Relaxed structures: Tl4PbTe3

Biaxial strain was applied to Tl4PbTe3 in the (001) plane. Positive strain is tensile. The atoms and the rest of the lattice relaxed, so that the only stress is the imposed one.

Tl4PbTe3 (I4/mcm), relaxed in PBEsol (Quantum ESPRESSO):
{"group": "I4/mcm", "cell": {"a": 8.735, "c": 13.007}, "sites": [["Pb", "4c", 0, 0, 0], ["Te", "4a", 0, 0, 0.25], ["Te", "8h", 0.1617, 0.3383, 0.5], ["Tl", "16l", 0.1461, 0.3539, 0.1604]]}

Tl4PbTe3 (I4/mcm), +0.75% biaxial strain in the (001) plane, relaxed in r2SCAN (VASP):
{"group": "I4/mcm", "cell": {"a": 9.027, "c": 13.227}, "sites": [["Pb", "4c", 0, 0, 0], ["Te", "4a", 0, 0, 0.25], ["Te", "8h", 0.166, 0.334, 0.5], ["Tl", "16l", 0.146, 0.354, 0.1592]]}

Tl4PbTe3 (I4/mcm), +0.75% biaxial strain in the (001) plane, relaxed in PBEsol (Quantum ESPRESSO):
{"group": "I4/mcm", "cell": {"a": 8.802, "c": 12.931}, "sites": [["Pb", "4c", 0, 0, 0], ["Te", "4a", 0, 0, 0.25], ["Te", "8h", 0.1618, 0.3382, 0.5], ["Tl", "16l", 0.1462, 0.3538, 0.1604]]}

Tl4PbTe3 (I4/mcm), +1.5% biaxial strain in the (001) plane, relaxed in r2SCAN (VASP):
{"group": "I4/mcm", "cell": {"a": 9.095, "c": 13.15}, "sites": [["Pb", "4c", 0, 0, 0], ["Te", "4a", 0, 0, 0.25], ["Te", "8h", 0.1662, 0.3338, 0.5], ["Tl", "16l", 0.1461, 0.3539, 0.1593]]}

Tl4PbTe3 (I4/mcm), +1.5% biaxial strain in the (001) plane, relaxed in PBEsol (Quantum ESPRESSO):
{"group": "I4/mcm", "cell": {"a": 8.868, "c": 12.848}, "sites": [["Pb", "4c", 0, 0, 0], ["Te", "4a", 0, 0, 0.25], ["Te", "8h", 0.1621, 0.3379, 0.5], ["Tl", "16l", 0.1461, 0.3539, 0.1606]]}

Tl4PbTe3 (I4/mcm), +2.25% biaxial strain in the (001) plane, relaxed in r2SCAN (VASP):
{"group": "I4/mcm", "cell": {"a": 9.162, "c": 13.077}, "sites": [["Pb", "4c", 0, 0, 0], ["Te", "4a", 0, 0, 0.25], ["Te", "8h", 0.1663, 0.3337, 0.5], ["Tl", "16l", 0.1461, 0.3539, 0.1593]]}

Tl4PbTe3 (I4/mcm), +2.25% biaxial strain in the (001) plane, relaxed in PBEsol (Quantum ESPRESSO):
{"group": "I4/mcm", "cell": {"a": 8.933, "c": 12.771}, "sites": [["Pb", "4c", 0, 0, 0], ["Te", "4a", 0, 0, 0.25], ["Te", "8h", 0.1622, 0.3378, 0.5], ["Tl", "16l", 0.146, 0.354, 0.1606]]}

Tl4PbTe3 (I4/mcm), +2.25% biaxial strain in the (001) plane, other dimensions held, relaxed in r2SCAN (VASP):
{"group": "I4/mcm", "cell": {"a": 9.162, "c": 13.314}, "sites": [["Pb", "4c", 0, 0, 0], ["Te", "4a", 0, 0, 0.25], ["Te", "8h", 0.1674, 0.3326, 0.5], ["Tl", "16l", 0.1462, 0.3538, 0.1582]]}

Tl4PbTe3 (I4/mcm), +2.25% biaxial strain in the (001) plane, other dimensions held, relaxed in PBEsol (Quantum ESPRESSO):
{"group": "I4/mcm", "cell": {"a": 8.933, "c": 13.007}, "sites": [["Pb", "4c", 0, 0, 0], ["Te", "4a", 0, 0, 0.25], ["Te", "8h", 0.1632, 0.3368, 0.5], ["Tl", "16l", 0.1459, 0.3541, 0.1595]]}
